Crystal record: FeCoPd4 (P21/m)

This crystal was built from FeCoNi4 (P21/m) by replacing Ni by Pd.

r2SCAN: meta-GGA DFT (our DFT code), gave the structure
HSE06: hybrid DFT (our DFT code), at the r2SCAN geometry
PBEsol: plane-wave DFT (our DFT code), relaxed for itself

Computing times, on virtual CPUs of a shared AMD EPYC server
Method | k-points | One run
r2SCAN (our DFT code) | 8×7×6 | 4.2 min on 2 CPUs
r2SCAN (VASP) | 8×7×6 | not given
PBEsol (our DFT code) | 8×7×6 | 2 min on 2 CPUs
r2SCAN (our DFT code, second run) | 8×7×6 | 2.7 min on 2 CPUs
HSE06 (our DFT code) | 8×7×6 | 5 min on 16 CPUs
One run is the wall time to compute the 12-atom cell from scratch, at fixed geometry with those k-points, plus any analysis of its bands, orbitals and charges, which differs between methods.

r2SCAN tends to overstate a metal's moments. HSE06 tends to make a metal's bands too wide and its moments too large, so a GGA is often nearer to measurement. The density of states is a broadened average over interpolated bands, and can be 20% or more from the value at the Fermi level itself. Bulk FeCoPd4 was computed with parallel spins. At its relaxed geometry under PBEsol, the lower of two antiparallel starts ends about 65 meV per magnetic atom higher, and no other order was tried.

The crystal is monoclinic (P21/m). Its primitive cell in POSCAR format:
FeCoPd4
1.0
4.7039 0 -0.0446
0 5.4073 0
-0.0779 0 6.62
Fe Co Pd
2 2 8
Direct
0.1643 0.25 0.6684
0.8357 0.75 0.3316
0 0 0
0 0.5 0
0.4859 0.25 0.9951
0.5141 0.75 0.0049
0.829 0.25 0.3278
0.171 0.75 0.6722
0.3212 0.9983 0.332
0.6788 0.0017 0.668
0.6788 0.4983 0.668
0.3212 0.5017 0.332

Method | Formation energy (eV/atom) | Spin moment per atom (μB) | Volume per atom (Å³) | Density of states within 0.4 eV of E_F (states/eV per atom)
r2SCAN | −0.075 | 1.07 | 14.03 | 0.72
HSE06 | n/a | 1.11 | n/a | 0.37
PBEsol | −0.006 | 1.03 | 13.57 | 0.99

It has no band gap in r2SCAN, and the states at the Fermi level are mainly Pd d and Co d. It has none in HSE06 either.

At 0 K, the machine-learned potential PET-OMat-S finds no imaginary vibration in a supercell of 48 atoms.